Relaxed structures: Cs4Ca4AsPSb2

Hydrostatic pressure was applied to Cs4Ca4AsPSb2. The atoms and the lattice relaxed at each pressure.

Cs4Ca4AsPSb2 (Aem2), at 1.5 GPa, relaxed in r2SCAN (VASP):
{"group": "Aem2", "cell": {"a": 10.394, "b": 10.396, "c": 16.689}, "sites": [["As", "4c", 0.246, 0.25, 0.4045], ["Ca", "4c", 0.0031, 0.25, 0.3133], ["Ca", "4c", 0.4948, 0.25, 0.3213], ["Ca", "8d", 0.2393, 0.0041, 0.3173], ["Cs", "4a", 0, 0, 0.0108], ["Cs", "4b", 0.5, 0, 0.4981], ["Cs", "4c", 0.2425, 0.25, 0.138], ["Cs", "4c", 0.2463, 0.25, 0.6279], ["P", "4a", 0, 0, 0.2341], ["Sb", "4b", 0.5, 0, 0.2197], ["Sb", "4c", 0.2467, 0.25, 0.9172]]}

Cs4Ca4AsPSb2 (Aem2), at 1.5 GPa, relaxed in PBEsol (VASP):
{"group": "Aem2", "cell": {"a": 10.265, "b": 10.263, "c": 16.391}, "sites": [["As", "4c", 0.2458, 0.25, 0.4065], ["Ca", "4c", 0.003, 0.25, 0.3128], ["Ca", "4c", 0.495, 0.25, 0.3215], ["Ca", "8d", 0.2394, 0.004, 0.3172], ["Cs", "4a", 0, 0, 0.0104], ["Cs", "4b", 0.5, 0, 0.4974], ["Cs", "4c", 0.2429, 0.25, 0.1386], ["Cs", "4c", 0.2464, 0.25, 0.6287], ["P", "4a", 0, 0, 0.2323], ["Sb", "4b", 0.5, 0, 0.2182], ["Sb", "4c", 0.2464, 0.25, 0.9187]]}

Cs4Ca4AsPSb2 (Aem2), at 3 GPa, relaxed in r2SCAN (VASP):
{"group": "Aem2", "cell": {"a": 10.22, "b": 10.222, "c": 16.409}, "sites": [["As", "4c", 0.2454, 0.25, 0.4071], ["Ca", "4c", 0.0031, 0.25, 0.3127], ["Ca", "4c", 0.4949, 0.25, 0.3218], ["Ca", "8d", 0.2395, 0.004, 0.3172], ["Cs", "4a", 0, 0, 0.0116], ["Cs", "4b", 0.5, 0, 0.4983], ["Cs", "4c", 0.2408, 0.25, 0.138], ["Cs", "4c", 0.2444, 0.25, 0.6273], ["P", "4a", 0, 0, 0.2312], ["Sb", "4b", 0.5, 0, 0.2181], ["Sb", "4c", 0.246, 0.25, 0.9188]]}

Cs4Ca4AsPSb2 (Aem2), at 3 GPa, relaxed in PBEsol (VASP):
{"group": "Aem2", "cell": {"a": 10.088, "b": 10.087, "c": 16.131}, "sites": [["As", "4c", 0.2451, 0.25, 0.4092], ["Ca", "4c", 0.003, 0.25, 0.3122], ["Ca", "4c", 0.495, 0.25, 0.322], ["Ca", "8d", 0.2395, 0.0039, 0.3171], ["Cs", "4a", 0, 0, 0.0112], ["Cs", "4b", 0.5, 0, 0.4976], ["Cs", "4c", 0.2411, 0.25, 0.1385], ["Cs", "4c", 0.2444, 0.25, 0.6281], ["P", "4a", 0, 0, 0.2293], ["Sb", "4b", 0.5, 0, 0.2165], ["Sb", "4c", 0.2458, 0.25, 0.9204]]}

Cs4Ca4AsPSb2 (Aem2), at 4.5 GPa, relaxed in r2SCAN (VASP):
{"group": "Aem2", "cell": {"a": 10.072, "b": 10.076, "c": 16.197}, "sites": [["As", "4c", 0.2449, 0.25, 0.4092], ["Ca", "4c", 0.0031, 0.25, 0.3122], ["Ca", "4c", 0.4949, 0.25, 0.3222], ["Ca", "8d", 0.2396, 0.004, 0.3172], ["Cs", "4a", 0, 0, 0.012], ["Cs", "4b", 0.5, 0, 0.4985], ["Cs", "4c", 0.2395, 0.25, 0.1379], ["Cs", "4c", 0.2431, 0.25, 0.6272], ["P", "4a", 0, 0, 0.2291], ["Sb", "4b", 0.5, 0, 0.2168], ["Sb", "4c", 0.2455, 0.25, 0.9201]]}

Cs4Ca4AsPSb2 (Aem2), at 4.5 GPa, relaxed in PBEsol (VASP):
{"group": "Aem2", "cell": {"a": 9.936, "b": 9.938, "c": 15.935}, "sites": [["As", "4c", 0.2445, 0.25, 0.4114], ["Ca", "4c", 0.003, 0.25, 0.3117], ["Ca", "4c", 0.4949, 0.25, 0.3224], ["Ca", "8d", 0.2396, 0.004, 0.3171], ["Cs", "4a", 0, 0, 0.0116], ["Cs", "4b", 0.5, 0, 0.4978], ["Cs", "4c", 0.2397, 0.25, 0.1384], ["Cs", "4c", 0.243, 0.25, 0.628], ["P", "4a", 0, 0, 0.2271], ["Sb", "4b", 0.5, 0, 0.2152], ["Sb", "4c", 0.2452, 0.25, 0.9216]]}
